Relaxed structures: NaDyS2

Biaxial strain was applied to NaDyS2 in the (11-20) plane. Positive strain is tensile. The atoms and the rest of the lattice relaxed, so that the only stress is the imposed one.

NaDyS2 (R-3m), spin-polarized, relaxed in PBEsol:
{"group": "R-3m", "cell": {"a": 3.931, "c": 19.723}, "sites": [["Dy", "3b", 0, 0, 0.5], ["Na", "3a", 0, 0, 0], ["S", "6c", 0, 0, 0.2423]]}

NaDyS2 (R-3m), spin-polarized, relaxed in r2SCAN:
{"group": "R-3m", "cell": {"a": 3.965, "c": 19.913}, "sites": [["Dy", "3b", 0, 0, 0.5], ["Na", "3a", 0, 0, 0], ["S", "6c", 0, 0, 0.2428]]}

NaDyS2 (R-3m), -2% biaxial strain in the (11-20) plane, spin-polarized, relaxed in PBEsol:
{"group": "C2/m", "cell": {"a": 6.673, "b": 3.973, "c": 6.816, "beta": 109.05}, "sites": [["Dy", "2d", 0, 0.5, 0.5], ["Na", "2a", 0, 0, 0], ["S", "4i", 0.2415, 0, 0.7302]]}

NaDyS2 (R-3m), -1% biaxial strain in the (11-20) plane, spin-polarized, relaxed in PBEsol:
{"group": "C2/m", "cell": {"a": 6.741, "b": 3.952, "c": 6.886, "beta": 109.05}, "sites": [["Dy", "2d", 0, 0.5, 0.5], ["Na", "2a", 0, 0, 0], ["S", "4i", 0.2419, 0, 0.7285]]}

NaDyS2 (R-3m), +1% biaxial strain in the (11-20) plane, spin-polarized, relaxed in PBEsol:
{"group": "C2/m", "cell": {"a": 6.877, "b": 3.912, "c": 7.025, "beta": 109.05}, "sites": [["Dy", "2d", 0, 0.5, 0.5], ["Na", "2a", 0, 0, 0], ["S", "4i", 0.2426, 0, 0.725]]}

NaDyS2 (R-3m), +2% biaxial strain in the (11-20) plane, spin-polarized, relaxed in PBEsol (doubtful):
{"group": "C2/m", "cell": {"a": 6.945, "b": 3.894, "c": 7.094, "beta": 109.05}, "sites": [["Dy", "2d", 0, 0.5, 0.5], ["Na", "2a", 0, 0, 0], ["S", "4i", 0.2428, 0, 0.7232]]}

NaDyS2 (R-3m), +2% biaxial strain in the (11-20) plane, spin-polarized, relaxed in r2SCAN:
{"group": "C2/m", "cell": {"a": 7.005, "b": 3.929, "c": 7.161, "beta": 109.03}, "sites": [["Dy", "2d", 0, 0.5, 0.5], ["Na", "2a", 0, 0, 0], ["S", "4i", 0.2431, 0, 0.7248]]}

NaDyS2 (R-3m), +2% biaxial strain in the (11-20) plane, other dimensions held, spin-polarized, relaxed in PBEsol:
{"group": "C2/m", "cell": {"a": 6.945, "b": 3.931, "c": 7.094, "beta": 109.05}, "sites": [["Dy", "2d", 0, 0.5, 0.5], ["Na", "2a", 0, 0, 0], ["S", "4i", 0.2419, 0, 0.7223]]}
